Relaxed structures: Cu2ZnGeTe4

In Cu2ZnGeTe4, one Ge atom in 4 was replaced by P, Co or Ni. All runs used one cell of 32 atoms, in which the atoms and the lattice relaxed.

P substituting for Ge in Cu2ZnGeTe4 (I-42m), 1 in 4, relaxed in r2SCAN (VASP):
{"group": "I-4m2", "cell": {"a": 8.54, "c": 23.844}, "sites": [["Cu", "16j", 0.2482, 0.2489, 0.1246], ["Ge", "2b", 0, 0, 0.5], ["Ge", "2c", 0, 0.5, 0.25], ["Ge", "2d", 0, 0.5, 0.75], ["P", "2a", 0, 0, 0], ["Te", "8i", 0, 0.2484, 0.5666], ["Te", "8i", 0, 0.2486, 0.0654], ["Te", "8i", 0, 0.25, 0.816], ["Te", "8i", 0, 0.2524, 0.3171], ["Zn", "4e", 0, 0, 0.2512], ["Zn", "4f", 0, 0.5, 0.5007]]}

P substituting for Ge in Cu2ZnGeTe4 (I-42m), 1 in 4, relaxed in PBEsol (VASP):
{"group": "I-4m2", "cell": {"a": 8.496, "c": 23.602}, "sites": [["Cu", "16j", 0.2485, 0.2489, 0.1246], ["Ge", "2b", 0, 0, 0.5], ["Ge", "2c", 0, 0.5, 0.25], ["Ge", "2d", 0, 0.5, 0.75], ["P", "2a", 0, 0, 0], ["Te", "8i", 0, 0.2486, 0.8166], ["Te", "8i", 0, 0.2494, 0.0658], ["Te", "8i", 0, 0.2499, 0.5671], ["Te", "8i", 0, 0.2512, 0.3177], ["Zn", "4e", 0, 0, 0.2512], ["Zn", "4f", 0, 0.5, 0.5006]]}

P substituting for Ge in Cu2ZnGeTe4 (I-42m), 1 in 4, relaxed in SOGGA (VASP):
{"group": "I-4m2", "cell": {"a": 8.458, "c": 23.461}, "sites": [["Cu", "16j", 0.2483, 0.2486, 0.1245], ["Ge", "2b", 0, 0, 0.5], ["Ge", "2c", 0, 0.5, 0.25], ["Ge", "2d", 0, 0.5, 0.75], ["P", "2a", 0, 0, 0], ["Te", "8i", 0, 0.2484, 0.8165], ["Te", "8i", 0, 0.2492, 0.0657], ["Te", "8i", 0, 0.2497, 0.5673], ["Te", "8i", 0, 0.2515, 0.318], ["Zn", "4e", 0, 0, 0.2515], ["Zn", "4f", 0, 0.5, 0.5008]]}

Co substituting for Ge in Cu2ZnGeTe4 (I-42m), 1 in 4, spin-polarized, relaxed in r2SCAN (VASP):
{"group": "I-4m2", "cell": {"a": 8.474, "c": 23.941}, "sites": [["Co", "2a", 0, 0, 0], ["Cu", "16j", 0.2467, 0.2518, 0.1237], ["Ge", "2b", 0, 0, 0.5], ["Ge", "2c", 0, 0.5, 0.25], ["Ge", "2d", 0, 0.5, 0.75], ["Te", "8i", 0, 0.2405, 0.063], ["Te", "8i", 0, 0.2504, 0.3163], ["Te", "8i", 0, 0.2505, 0.5655], ["Te", "8i", 0, 0.2515, 0.8173], ["Zn", "4e", 0, 0, 0.2491], ["Zn", "4f", 0, 0.5, 0.0043]]}

Co substituting for Ge in Cu2ZnGeTe4 (I-42m), 1 in 4, spin-polarized, relaxed in PBEsol (VASP):
{"group": "I-4m2", "cell": {"a": 8.428, "c": 23.553}, "sites": [["Co", "2a", 0, 0, 0], ["Cu", "16j", 0.2457, 0.2501, 0.1232], ["Ge", "2b", 0, 0, 0.5], ["Ge", "2c", 0, 0.5, 0.25], ["Ge", "2d", 0, 0.5, 0.75], ["Te", "8i", 0, 0.2349, 0.0615], ["Te", "8i", 0, 0.2485, 0.8174], ["Te", "8i", 0, 0.2514, 0.3182], ["Te", "8i", 0, 0.2527, 0.566], ["Zn", "4e", 0, 0, 0.2509], ["Zn", "4f", 0, 0.5, 0.0046]]}

Co substituting for Ge in Cu2ZnGeTe4 (I-42m), 1 in 4, spin-polarized, relaxed in SOGGA (VASP):
{"group": "I-4m2", "cell": {"a": 8.389, "c": 23.426}, "sites": [["Co", "2a", 0, 0, 0], ["Cu", "16j", 0.2459, 0.2502, 0.1232], ["Ge", "2b", 0, 0, 0.5], ["Ge", "2c", 0, 0.5, 0.25], ["Ge", "2d", 0, 0.5, 0.75], ["Te", "8i", 0, 0.2347, 0.0617], ["Te", "8i", 0, 0.2485, 0.8175], ["Te", "8i", 0, 0.2512, 0.3183], ["Te", "8i", 0, 0.253, 0.566], ["Zn", "4e", 0, 0, 0.2508], ["Zn", "4f", 0, 0.5, 0.0048]]}

Ni substituting for Ge in Cu2ZnGeTe4 (I-42m), 1 in 4, relaxed in r2SCAN (VASP):
{"group": "I-4m2", "cell": {"a": 8.514, "c": 23.551}, "sites": [["Cu", "16j", 0.2443, 0.2504, 0.1227], ["Ge", "2b", 0, 0, 0.5], ["Ge", "2c", 0, 0.5, 0.25], ["Ge", "2d", 0, 0.5, 0.75], ["Ni", "2a", 0, 0, 0], ["Te", "8i", 0, 0.2364, 0.0606], ["Te", "8i", 0, 0.2494, 0.8174], ["Te", "8i", 0, 0.2505, 0.5658], ["Te", "8i", 0, 0.2527, 0.3177], ["Zn", "4e", 0, 0, 0.2506], ["Zn", "4f", 0, 0.5, 0.0043]]}

Ni substituting for Ge in Cu2ZnGeTe4 (I-42m), 1 in 4, relaxed in PBEsol (VASP):
{"group": "I-4m2", "cell": {"a": 8.466, "c": 23.285}, "sites": [["Cu", "16j", 0.2444, 0.2502, 0.1228], ["Ge", "2b", 0, 0, 0.5], ["Ge", "2c", 0, 0.5, 0.25], ["Ge", "2d", 0, 0.5, 0.75], ["Ni", "2a", 0, 0, 0], ["Te", "8i", 0, 0.2353, 0.0608], ["Te", "8i", 0, 0.2478, 0.818], ["Te", "8i", 0, 0.2516, 0.3185], ["Te", "8i", 0, 0.2525, 0.5663], ["Zn", "4e", 0, 0, 0.251], ["Zn", "4f", 0, 0.5, 0.0047]]}

Ni substituting for Ge in Cu2ZnGeTe4 (I-42m), 1 in 4, relaxed in SOGGA (VASP):
{"group": "I-4m2", "cell": {"a": 8.429, "c": 23.154}, "sites": [["Cu", "16j", 0.2445, 0.2502, 0.1228], ["Ge", "2b", 0, 0, 0.5], ["Ge", "2c", 0, 0.5, 0.25], ["Ge", "2d", 0, 0.5, 0.75], ["Ni", "2a", 0, 0, 0], ["Te", "8i", 0, 0.235, 0.0609], ["Te", "8i", 0, 0.2478, 0.8181], ["Te", "8i", 0, 0.2514, 0.3186], ["Te", "8i", 0, 0.2528, 0.5663], ["Zn", "4e", 0, 0, 0.251], ["Zn", "4f", 0, 0.5, 0.0049]]}
